Crystal record: Ta3Mo2 (I4/mmm)

Ta3Mo2 was derived from Ta3Nb2 (I4/mmm) by replacing Nb by Mo.

The geometry is from r2SCAN (our DFT code, 500 eV cutoff) under symmetry constraints. Values from PBEsol (our DFT code) follow a separate relaxation.

Computing times, on virtual CPUs of a shared AMD EPYC server
Method | k-points | One run
r2SCAN (our DFT code) | 10×10×10 | 38 s on 1 CPU
PBEsol (our DFT code) | 10×10×10 | 26 s on 1 CPU
r2SCAN+SOC (VASP) | 10×10×10 | not given
mBEEF (VASP) | 10×10×10 | not given
HSE06 (our DFT code) | 8×8×8 | 48 s on 4 CPUs
HISS (our DFT code) | 8×8×8 | 52 s on 4 CPUs
PBEsol+DMFT (w2dynamics) | 12×12×12 | not given
One run is the wall time to compute the 5-atom cell from scratch, at fixed geometry with those k-points, plus any analysis of its bands, orbitals and charges, which differs between methods. DMFT's k-points and times are for primitive cells, which can have fewer atoms, and one run covers its bands and all the iterations of its loop.

The plasma energy is the unscreened one, from the bands' slopes on the Fermi surface, which was sampled on a fine grid of its own, and not on the k-mesh. It is not the plasmon's energy, which is shifted by transitions between bands. Among metals that have been measured, Drude fits to optical data mostly come within 10% of such values for simple and noble metals. They are up to about 40% lower for transition metals and their compounds, and lower still for strongly correlated ones. The mean over directions is a root mean square. Spin-orbit coupling can matter with Ta: in tests on metals with 5d elements, it lowered the plasma energy by 5% typically and 17% at most. The resistivity is only the part that phonons cause in a perfect, ordered crystal, by the Boltzmann equation with harmonic phonons and no thermal expansion. In tests, half of 74 compounds measured 1.1 to 2 times r2SCAN's value, or 1.2 to 2.1 times PBEsol's, in part from their defects. A quarter measured more, carbides often several times as much, and a few about a third less than was computed. Spin-orbit coupling is left out, and can matter with Ta: in tests with Ta, W, Re, Ir and Pt, leaving it out put the resistivity 4 to 36% low. The mean over directions is the inverse of the mean conductivity, and is near a polycrystal's value.

The crystal is tetragonal, I4/mmm (No. 139), with a = 3.230 Å, c = 16.205 Å. Its sites are Mo 4e (0, 0, 0.4001); Ta 2a (0, 0, 0), 4e (0, 0, 0.1954).

Property | r2SCAN | PBEsol
Formation energy (eV/atom) | −0.173 | −0.167
Volume per atom (Å³) | 16.90 | 16.57
Resistivity from phonons at 300 K (mean over directions), in μΩ cm | 10.0 | 7.9
Drude plasma energy (mean over directions), in eV | 7.06 | 7.27

It has no band gap in r2SCAN, and the states at the Fermi level are mainly Ta d and Mo d. It has none in HSE06 or HISS either. Dynamical mean-field theory (PBEsol+DMFT in w2dynamics; U = 3.2 eV and J = 0.53 eV on Mo d) describes the paramagnet at 600 K. Such results depend on U and J. The paramagnet is a Fermi liquid. It has a mass enhancement of 1.1 and no large unscreened d moment.

At 0 K, r2SCAN finds no imaginary vibration in a supercell of 320 atoms.